Relaxed structures: ThN

In ThN, every N atom was replaced by C or S. Each began in the structure of ThN, and the atoms and the lattice relaxed within its symmetry.

ThN (Fm-3m), relaxed in rVV10 (our DFT code):
{"group": "Fm-3m", "cell": {"a": 5.217}, "sites": [["N", "4a", 0, 0, 0], ["Th", "4b", 0, 0, 0.5]]}

ThC (Fm-3m), relaxed in rVV10 (our DFT code):
{"group": "Fm-3m", "cell": {"a": 5.393}, "sites": [["C", "4a", 0, 0, 0], ["Th", "4b", 0, 0, 0.5]]}

ThC (Fm-3m), relaxed in MS2 (VASP):
{"group": "Fm-3m", "cell": {"a": 5.312}, "sites": [["C", "4a", 0, 0, 0], ["Th", "4b", 0, 0, 0.5]]}

ThS (Fm-3m), relaxed in r2SCAN (our DFT code):
{"group": "Fm-3m", "cell": {"a": 5.723}, "sites": [["S", "4a", 0, 0, 0], ["Th", "4b", 0, 0, 0.5]]}

ThS (Fm-3m), relaxed in PBEsol (VASP):
{"group": "Fm-3m", "cell": {"a": 5.656}, "sites": [["S", "4a", 0, 0, 0], ["Th", "4b", 0, 0, 0.5]]}

ThS (Fm-3m), relaxed in rVV10 (our DFT code):
{"group": "Fm-3m", "cell": {"a": 5.772}, "sites": [["S", "4a", 0, 0, 0], ["Th", "4b", 0, 0, 0.5]]}

ThS (Fm-3m), relaxed in MS2 (VASP):
{"group": "Fm-3m", "cell": {"a": 5.674}, "sites": [["S", "4a", 0, 0, 0], ["Th", "4b", 0, 0, 0.5]]}

ThC (Fm-3m), held on the lattice of ThN, relaxed in r2SCAN (our DFT code):
{"group": "Fm-3m", "cell": {"a": 5.169}, "sites": [["C", "4a", 0, 0, 0], ["Th", "4b", 0, 0, 0.5]]}

ThC (Fm-3m), held on the lattice of ThN, relaxed in PBEsol (VASP):
{"group": "Fm-3m", "cell": {"a": 5.127}, "sites": [["C", "4a", 0, 0, 0], ["Th", "4b", 0, 0, 0.5]]}

ThC (Fm-3m), held on the lattice of ThN, relaxed in rVV10 (our DFT code):
{"group": "Fm-3m", "cell": {"a": 5.216}, "sites": [["C", "4a", 0, 0, 0], ["Th", "4b", 0, 0, 0.5]]}

ThC (Fm-3m), held on the lattice of ThN, relaxed in MS2 (VASP):
{"group": "Fm-3m", "cell": {"a": 5.129}, "sites": [["C", "4a", 0, 0, 0], ["Th", "4b", 0, 0, 0.5]]}
